Relaxed structures from a DFT study of interstitial Cl in InSe (R3m)

They can include metastable forms and reference structures, such as a clean host or a free molecule. Learned potentials proposed many of the starting structures, and made any amorphous part.

A periodic cell (ClIn24Se24, net moment 1 μB), relaxed in DD-RSH-CAM:
49
Lattice="-8.0384 2.3205 -8.4174 -2.0096 -8.1217 -8.4174 -10.048 1.1602 8.4174" pbc="T T T"
In -9.998 -5.766 -13.958
Se -10.015 -3.405 -12.795
Se -10.061 -5.711 -9.775
Se -6.113 -5.801 -9.681
Se -12.075 -2.293 -9.676
Se -8.115 -2.276 -9.683
In -16.083 -4.651 -8.489
In -4.062 -4.658 -8.485
In -12.106 -4.647 -8.486
In -6.082 -1.147 -8.452
In -8.077 -4.574 -8.431
In -20.032 -4.565 -8.321
In -10.1 -1.272 -8.278
In -18.073 -1.422 -5.89
In -16.039 -4.688 -5.69
In -12.075 -4.665 -5.68
In -4.005 -4.643 -5.679
In -14.1 -1.153 -5.652
In -6.045 -1.155 -5.651
In -8.024 -4.602 -5.623
In -10.058 -1.229 -5.505
In -12.134 2.374 -5.421
Se -4.01 -2.318 -4.452
Se -14.056 -5.859 -4.434
Se -10.041 -5.83 -4.446
Se -16.098 -2.372 -4.437
Se -12.135 -2.372 -4.358
Se -5.971 1.147 -4.357
Se -10.046 1.165 -4.373
Se -6.002 -5.7 -4.306
Se -7.992 -2.323 -4.295
Se -14.155 1.128 -4.309
Se -12.169 -4.715 -1.392
Se -7.992 -4.675 -1.391
Se -14.17 -1.188 -1.354
Se -5.996 -1.159 -1.365
Se -12.081 2.337 -1.385
Se -10.098 -1.188 -1.335
Se -16.121 2.342 -1.267
Se -2.207 -1.073 -0.592
In -10.09 -3.593 -0.242
In -12.152 0.007 -0.153
In -8.038 0.035 -0.239
In -6.071 -3.45 -0.049
In -4.361 0.167 0.226
In -7.799 0.099 2.531
In -12.122 0.01 2.629
Se -9.895 -1.252 3.306
Cl -11.013 -0.593 5.618

A periodic cell (ClIn24Se24, charge -1), relaxed in DD-RSH-CAM:
49
Lattice="-8.0384 2.3205 -8.4174 -2.0096 -8.1217 -8.4174 -10.048 1.1602 8.4174" pbc="T T T"
In -9.963 -5.744 -14.057
Se -9.924 -3.49 -12.692
Se -10.107 -5.835 -9.822
Se -5.973 -5.799 -9.68
Se -12.021 -2.301 -9.709
Se -7.998 -2.305 -9.688
In -8.109 -4.703 -8.471
In -16.076 -4.628 -8.458
In -12.013 -4.633 -8.465
In -9.992 -1.155 -8.459
Cl -6.008 -3.463 -7.021
In -16.074 -4.618 -5.65
In -12.009 -4.621 -5.661
In -14.012 -1.124 -5.666
In -9.984 -1.15 -5.667
In -8.102 -4.695 -5.629
In -3.88 -4.671 -5.619
In -5.99 -1.018 -5.604
Se -14.039 -5.762 -4.427
Se -5.984 -5.816 -4.403
Se -16.01 -2.284 -4.419
Se -12.012 -2.295 -4.414
Se -8.015 -2.302 -4.393
Se -3.951 -2.28 -4.395
Se -14.027 1.187 -4.413
Se -9.978 1.181 -4.432
Se -10.102 -5.829 -4.305
Se -5.983 1.278 -4.272
Se -11.96 -4.644 -1.402
Se -16.039 2.412 -1.397
Se -7.987 -4.614 -1.277
Se -10.019 -1.157 -1.281
Se -14.023 -1.128 -1.26
Se -5.991 -1.132 -1.288
Se -1.939 -1.138 -1.267
Se -12.039 2.35 -1.273
In -11.977 -6.908 -0.048
In -13.926 -3.507 -0.032
In -10.031 -3.484 -0.044
In -5.98 -3.45 -0.039
In -12.027 0.019 -0.034
In -8.016 0.033 -0.05
In -3.964 0.019 -0.036
In -16.046 0.142 -0.024
In -10.024 -3.484 2.766
In -12.02 0.023 2.759
In -8.006 0.039 2.756
In -3.966 0.02 2.755
Se -9.998 -1.156 3.997
